Relaxed structures: Ba2CoO4

In Ba2CoO4, one Co atom in 4 was replaced by Fe, Ni or Pt. All runs used one cell of 28 atoms, in which the atoms and the lattice relaxed.

Fe substituting for Co in Ba2CoO4 (Pnma), 1 in 4, spin-polarized, not the ground state, relaxed in r2SCAN:
28
Lattice="0 -5.9046 0 -7.6332 0 0.0896 0.1237 0 -10.4208" pbc="T T T"
O -2.404 -4.428 -9.612
Ba -2.596 -1.476 -9.571
O 0.015 -1.476 -9.578
Co -5.841 -1.476 -9.51
O -5.205 -5.902 -8.753
O -5.205 -2.955 -8.753
Ba -7.493 -4.428 -8.33
Ba -3.649 -4.428 -7.149
O -1.311 -2.936 -6.753
O -1.311 -0.016 -6.753
O -6.09 -4.428 -6.011
Ba -6.394 -1.476 -5.956
O -3.785 -1.476 -6.044
Co -2.012 -1.476 -5.998
Ba -0.991 -4.428 -4.352
Co -5.404 -4.428 -4.335
O -3.626 -4.428 -4.293
O -1.367 -1.476 -4.314
O -6.095 -5.893 -3.587
O -6.095 -2.964 -3.587
Ba -3.814 -1.476 -3.156
Ba -0.049 -1.476 -1.984
O -2.356 -2.885 -1.42
O -2.356 -0.067 -1.42
O -0.022 -4.428 -1.202
Fe -1.755 -4.428 -0.811
O -5.257 -1.476 -0.755
Ba -5.033 -4.428 -0.743

Fe substituting for Co in Ba2CoO4 (Pnma), 1 in 4, spin-polarized, not the ground state, relaxed in PBEsol:
28
Lattice="0 -5.8073 0 -7.566 0 0.0856 0.1181 0 -10.3475" pbc="T T T"
O -2.368 -4.355 -9.533
Co -5.791 -1.452 -9.462
Ba -2.582 -1.452 -9.465
O -0.008 -1.452 -9.509
O -5.126 -5.781 -8.718
O -5.126 -2.93 -8.718
Ba -7.414 -4.355 -8.276
Ba -3.628 -4.355 -7.076
O -1.303 -5.804 -6.719
O -1.303 -2.907 -6.719
O -6.051 -4.355 -5.986
O -3.799 -1.452 -5.998
Co -2.018 -1.452 -5.954
Ba -6.369 -1.452 -5.899
Ba -0.974 -4.355 -4.381
Co -5.359 -4.355 -4.303
O -1.36 -1.452 -4.266
O -3.576 -4.355 -4.249
O -6.07 -2.892 -3.567
O -6.07 -0.012 -3.567
Ba -3.797 -1.452 -3.162
Ba -0.038 -1.452 -1.969
O -2.338 -2.838 -1.393
O -2.338 -0.065 -1.393
O -0.008 -4.355 -1.18
Fe -1.727 -4.355 -0.795
O -5.194 -1.452 -0.787
Ba -4.968 -4.355 -0.708

Pt substituting for Co in Ba2CoO4 (Pnma), 1 in 4, spin-polarized, not the ground state, relaxed in r2SCAN:
28
Lattice="0 -5.9235 0 -7.6969 0 0.2192 0.3031 0 -10.5073" pbc="T T T"
O -2.633 -4.443 -9.705
O 0.148 -1.481 -9.707
Co -5.78 -1.481 -9.43
Ba -2.464 -1.481 -9.428
O -5.247 -5.917 -8.618
O -5.247 -2.969 -8.618
Ba 0.186 -4.443 -8.441
Ba -3.611 -4.443 -7.146
O -1.253 -2.921 -6.841
O -1.253 -0.041 -6.841
O -3.695 -1.481 -6.009
Co -1.922 -1.481 -6.016
O -6.044 -4.443 -5.923
Ba -6.288 -1.481 -5.916
Ba -0.83 -4.443 -4.471
Co -5.284 -4.443 -4.27
O -3.501 -4.443 -4.268
O -1.252 -1.481 -4.347
O -5.927 -2.954 -3.523
O -5.927 -0.007 -3.523
Ba -3.715 -1.481 -3.114
O -0.104 -4.443 -1.922
Ba -7.604 -1.481 -1.853
O -2.239 -2.689 -1.19
O -2.239 -0.273 -1.19
Pt -1.705 -4.443 -0.836
O -5.279 -1.481 -0.558
Ba -5.108 -4.443 -0.549

Pt substituting for Co in Ba2CoO4 (Pnma), 1 in 4, spin-polarized, not the ground state, relaxed in PBEsol:
28
Lattice="0 -5.8398 0 -7.6282 0 0.2227 0.3076 0 -10.4225" pbc="T T T"
O -2.599 -4.38 -9.607
O 0.137 -1.46 -9.607
Co -5.718 -1.46 -9.356
Ba -2.443 -1.46 -9.347
O -5.168 -5.811 -8.557
O -5.168 -2.949 -8.557
Ba 0.195 -4.38 -8.382
Ba -3.565 -4.38 -7.069
O -1.227 -2.896 -6.787
O -1.227 -0.024 -6.787
O -3.687 -1.46 -5.952
Co -1.909 -1.46 -5.961
O -5.988 -4.38 -5.899
Ba -6.248 -1.46 -5.852
Ba -0.809 -4.38 -4.437
O -1.24 -1.46 -4.287
Co -5.233 -4.38 -4.241
O -3.449 -4.38 -4.228
O -5.892 -2.894 -3.507
O -5.892 -0.026 -3.507
Ba -3.679 -1.46 -3.097
O -0.096 -4.38 -1.908
Ba -7.531 -1.46 -1.826
O -2.216 -2.621 -1.178
O -2.216 -0.299 -1.178
Pt -1.7 -4.38 -0.819
O -5.218 -1.46 -0.572
Ba -5.074 -4.38 -0.516
